Relaxed structures: Ga3P2N

A uniaxial stress strained Ga3P2N along [100]. Positive strain is tensile. Indices refer to the conventional cell of the ordered crystal (Cc). On the cubic axes of the simpler crystal in which N and P aren't told apart, [100] is of the type <211>. The atoms and the rest of the lattice relaxed, so that the only stress is the imposed one.

Ga3P2N (Cc), relaxed in PBEsol (VASP):
{"group": "Cc", "cell": {"a": 6.258, "b": 10.886, "c": 6.21, "beta": 108.81}, "sites": [["Ga", "4a", 0.3764, 0.4186, 0.4818], ["Ga", "4a", 0.4287, 0.2229, 0.9834], ["Ga", "4a", 0.4422, 0.0658, 0.5317], ["N", "4a", 0.0429, 0.4268, 0.3769], ["P", "4a", 0.0416, 0.2551, 0.8752], ["P", "4a", 0.0433, 0.0889, 0.376]]}

Ga3P2N (Cc), +1% uniaxial strain along [100], relaxed in PBEsol (VASP):
{"group": "Cc", "cell": {"a": 6.321, "b": 10.85, "c": 6.218, "beta": 109.26}, "sites": [["Ga", "4a", 0.3914, 0.066, 0.469], ["Ga", "4a", 0.4049, 0.223, 0.0167], ["Ga", "4a", 0.458, 0.4186, 0.5184], ["N", "4a", 0.2901, 0.0733, 0.1231], ["P", "4a", 0.2898, 0.4114, 0.1236], ["P", "4a", 0.2908, 0.2452, 0.6243]]}

Ga3P2N (Cc), +2% uniaxial strain along [100], relaxed in PBEsol (VASP):
{"group": "Cc", "cell": {"a": 6.384, "b": 10.816, "c": 6.225, "beta": 109.69}, "sites": [["Ga", "4a", 0.3743, 0.4186, 0.4814], ["Ga", "4a", 0.4282, 0.2232, 0.9832], ["Ga", "4a", 0.4418, 0.0661, 0.5304], ["N", "4a", 0.0435, 0.4267, 0.377], ["P", "4a", 0.0434, 0.2544, 0.8762], ["P", "4a", 0.0438, 0.0884, 0.3768]]}

Ga3P2N (Cc), +3% uniaxial strain along [100], relaxed in PBEsol (VASP):
{"group": "Cc", "cell": {"a": 6.446, "b": 10.785, "c": 6.232, "beta": 110.1}, "sites": [["Ga", "4a", 0.3916, 0.0663, 0.4701], ["Ga", "4a", 0.4053, 0.2233, 0.0169], ["Ga", "4a", 0.46, 0.4186, 0.5189], ["N", "4a", 0.2896, 0.0734, 0.123], ["P", "4a", 0.2891, 0.2459, 0.6232], ["P", "4a", 0.2893, 0.4119, 0.1229]]}

Ga3P2N (Cc), +3% uniaxial strain along [100], other dimensions held, relaxed in PBEsol (VASP):
{"group": "Cc", "cell": {"a": 6.446, "b": 10.886, "c": 6.229, "beta": 109.33}, "sites": [["Ga", "4a", 0.3734, 0.4187, 0.4811], ["Ga", "4a", 0.4282, 0.2235, 0.9832], ["Ga", "4a", 0.4418, 0.0662, 0.5299], ["N", "4a", 0.0438, 0.4264, 0.3773], ["P", "4a", 0.0437, 0.0881, 0.3767], ["P", "4a", 0.0442, 0.2542, 0.8768]]}
